Relaxed structures: WTe2

In a sheet of WTe2, one Te atom in 24 was replaced by P, Se or I. All runs used one cell of 36 atoms, in which the atoms and the in-plane lattice relaxed.

P substituting for Te in a sheet of WTe2, 1 in 24, relaxed in PBEsol (GPAW):
36
Lattice="-10.4189 6.0154 0 0 -12.0307 0 0 0 16.6423" pbc="T T F"
Te 0 -10.026 6.363
Te -8.681 -7.014 6.522
Te -5.213 -7.016 6.53
Te -1.733 -7.018 6.522
Te -6.948 -4.013 6.522
Te -3.473 -4.01 6.522
Te 0 -4.015 6.53
Te -8.686 -1.003 6.522
Te -5.206 -1 6.53
Te -1.738 -0.999 6.522
Te -6.946 2.005 6.522
Te -3.471 2.002 6.522
W -1.637 -10.971 8.3
W 0 -8.135 8.3
W -3.468 -8.023 8.332
W -8.782 -4.955 8.3
W -5.206 -5.007 8.345
W -1.743 -5.013 8.345
W -6.951 -2.008 8.332
W -3.47 -2.011 8.345
W 0 -1.999 8.332
W -8.675 1.003 8.345
W -5.213 1.009 8.345
W -6.949 4.004 8.345
P 0 -10.026 9.838
Te -3.409 -10.039 10.135
Te -1.693 -7.067 10.135
Te -8.703 -6.956 10.135
Te -7.01 -4.023 10.135
Te -8.726 -1.052 10.135
Te -1.716 -0.941 10.135
Te -5.203 -7.021 10.156
Te -3.473 -4.01 10.175
Te 0 -4.003 10.156
Te -5.216 -1.006 10.156
Te -6.946 2.005 10.175

I substituting for Te in a sheet of WTe2, 1 in 24, relaxed in PBEsol (GPAW) (doubtful):
36
Lattice="-10.437 6.0258 0 0 -12.0516 0 0 0 16.6423" pbc="T T F"
Te -8.692 -7.018 6.424
Te -1.727 -7.032 6.424
Te -6.966 -4.027 6.424
Te -8.71 -1.006 6.424
Te -1.745 -0.993 6.424
Te -3.471 1.998 6.424
Te -3.479 -4.017 6.461
Te -6.958 2.009 6.461
Te -5.203 -7.039 6.634
Te 0 -4 6.634
Te -5.234 -1.013 6.634
Te 0 -10.043 6.661
W -3.311 -8.131 8.321
W 0 -7.841 8.326
W -8.53 -5.118 8.326
W -1.848 -5.118 8.317
W -5.248 -4.879 8.317
W -7.126 -2.106 8.321
W -3.341 -2.054 8.317
W 0 -1.815 8.321
W -8.589 0.908 8.317
W -1.907 0.908 8.326
W -5.189 1.146 8.317
W -7.096 3.972 8.317
I 0 -10.043 10.03
Te -5.204 -7.039 9.999
Te 0 -4 9.999
Te -5.233 -1.013 9.999
Te -1.745 -7.013 10.222
Te -6.941 -4.021 10.222
Te -3.479 -4.017 10.169
Te -8.692 -0.988 10.222
Te -1.751 -1.018 10.222
Te -6.958 2.009 10.169
Te -3.496 2.005 10.222
Te -8.686 5.008 10.222
